Relaxed structures: Cs2AuMnCl6

Hydrostatic pressure was applied to Cs2AuMnCl6. The atoms and the lattice relaxed at each pressure.

Cs2AuMnCl6 (P-3m1), spin-polarized, unstable to distortion according to a learned potential, relaxed in PBE (Quantum ESPRESSO):
{"group": "P-3m1", "cell": {"a": 7.406, "c": 6.374}, "sites": [["Au", "1b", 0, 0, 0.5], ["Cl", "6i", 0.1587, 0.3173, 0.2267], ["Cs", "2d", "1/3", "2/3", 0.7442], ["Mn", "1a", 0, 0, 0]]}

Cs2AuMnCl6 (P-3m1), at 2 GPa, spin-polarized, relaxed in PBE (Quantum ESPRESSO):
{"group": "P-3m1", "cell": {"a": 7.102, "c": 6.18}, "sites": [["Au", "1b", 0, 0, 0.5], ["Cl", "6i", 0.1661, 0.3322, 0.2259], ["Cs", "2d", "1/3", "2/3", 0.7307], ["Mn", "1a", 0, 0, 0]]}

Cs2AuMnCl6 (P-3m1), at 4 GPa, spin-polarized, relaxed in PBE (Quantum ESPRESSO):
{"group": "P-3m1", "cell": {"a": 6.936, "c": 6.05}, "sites": [["Au", "1b", 0, 0, 0.5], ["Cl", "6i", 0.1701, 0.3402, 0.2249], ["Cs", "2d", "1/3", "2/3", 0.7265], ["Mn", "1a", 0, 0, 0]]}

Cs2AuMnCl6 (P-3m1), at 6 GPa, spin-polarized, relaxed in PBE (Quantum ESPRESSO):
{"group": "P-3m1", "cell": {"a": 6.821, "c": 5.954}, "sites": [["Au", "1b", 0, 0, 0.5], ["Cl", "6i", 0.1727, 0.3454, 0.2239], ["Cs", "2d", "1/3", "2/3", 0.7241], ["Mn", "1a", 0, 0, 0]]}

Cs2AuMnCl6 (P-3m1), at 8 GPa, spin-polarized, relaxed in PBE (Quantum ESPRESSO):
{"group": "P-3m1", "cell": {"a": 6.731, "c": 5.874}, "sites": [["Au", "1b", 0, 0, 0.5], ["Cl", "6i", 0.1746, 0.3492, 0.2231], ["Cs", "2d", "1/3", "2/3", 0.7225], ["Mn", "1a", 0, 0, 0]]}
